HfCoP (P-6m2)

This crystal was built from HfNiP (P-6m2) by replacing Ni by Co.

PBEsol: plane-wave DFT (our DFT code), gave the structure
HSE06: hybrid DFT (our DFT code), relaxed for itself
HISS+SOC: hybrid DFT (our DFT code), relaxed for itself
MACE-MPA-0: machine-learned potential, relaxed for itself

Computing times, on virtual CPUs of a shared Intel Xeon server
Method | k-points | One run
PBEsol (our DFT code) | 11×11×10 | 90 s on 1 CPU
r2SCAN (VASP) | 11×11×10 | not given
MS-B86bl (VASP) | 11×11×10 | not given
HSE06 (our DFT code) | 9×9×8 | 1.9 min on 2 CPUs
HISS+SOC (our DFT code) | 9×9×8 | 3 min on 12 CPUs
RPA@r2SCAN (VASP) | n/a | not given
MACE-MPA-0 | n/a | under 1 s on 1 CPU
PBEsol+DMFT (w2dynamics) | 18×20×20 | not given
One run is the wall time to compute the 3-atom cell from scratch, at fixed geometry with those k-points, plus any analysis of its bands, orbitals and charges, which differs between methods. The RPA's time for a cell covers about twenty starts of its program, on the primitive cell and several k-meshes, which count as one run. DMFT's k-points and times are for primitive cells, which can have fewer atoms, and one run covers its bands and all the iterations of its loop.

A machine-learned potential finds that this structure, once disturbed, distorts and gains at least 54 meV per atom. The properties listed below are for a state with no moment on Co. The formation energy's elemental references include orthorhombic P. HSE06 tends to make a metal's bands too wide and its moments too large, so a GGA is often nearer to measurement. HISS+SOC tends to make a metal's bands too wide and its moments too large, so a GGA is often nearer to measurement. HISS is a doubly range-separated hybrid on PBE, with exact exchange only at middle range. The density of states is a broadened average over interpolated bands, and can be 20% or more from the value at the Fermi level itself.

Property | PBEsol | HSE06 | HISS+SOC | MACE-MPA-0
Formation energy (eV/atom) | −1.089 | −0.896 | n/a | −0.995
Volume per atom (Å³) | 13.95 | 14.07 | 13.90 | 14.24
Bulk modulus (GPa) | 202 | 207 | n/a | 169
Density of states at E_F (states/eV per atom) | 0.57 | 0.36 | 0.35 | n/a
Shear modulus (GPa) | 87 | 91 | n/a | 86
Debye temperature from elasticity (K) | 396 | 405 | n/a | 394
Highest phonon at Γ (cm⁻¹) | 431 | 423 | 434 | 369

It has no band gap in PBEsol, and the states at the Fermi level are mainly Co d and Hf d. It has none in HSE06 or HISS+SOC either. Dynamical mean-field theory (PBEsol+DMFT in w2dynamics; U = 7.3 eV and J = 0.88 eV on Co d; a static U of 2 eV on P p) describes the paramagnet at 600 K. Such results depend on U and J, and some true Mott insulators stay metals. The paramagnet is a Fermi liquid. It has a mass enhancement of 1.2 and no large unscreened d moment.

A sample of this composition has been made, with a cell that fits Pnma (Kleinke et al., 1996).

At 0 K, PBEsol finds no imaginary vibration at the zone centre, though MACE-MPA-0 finds it unstable, with imaginary vibration in a supercell of 48 atoms (down to 116i cm⁻¹). The RPA's numerical error is about 5 meV per atom in a crystal with a clear gap and 15 in one without, or at times three times that, so it doesn't resolve smaller differences. Its formation energies count from magnetic elements whose own energies can be 0.1 to 0.2 eV per atom off. In RPA@r2SCAN (VASP), at the PBEsol geometry and so with some strain energy, this crystal's formation energy from the elements is −0.924 eV/atom.

The crystal is hexagonal (P-6m2). Its primitive cell in fractional coordinates:
a, b, c = 3.754, 3.754, 3.43 Å; α, β, γ = 90°, 90°, 120°
P 0.6667 0.3333 0.5
Co 0.3333 0.6667 0.5
Hf 0 0 0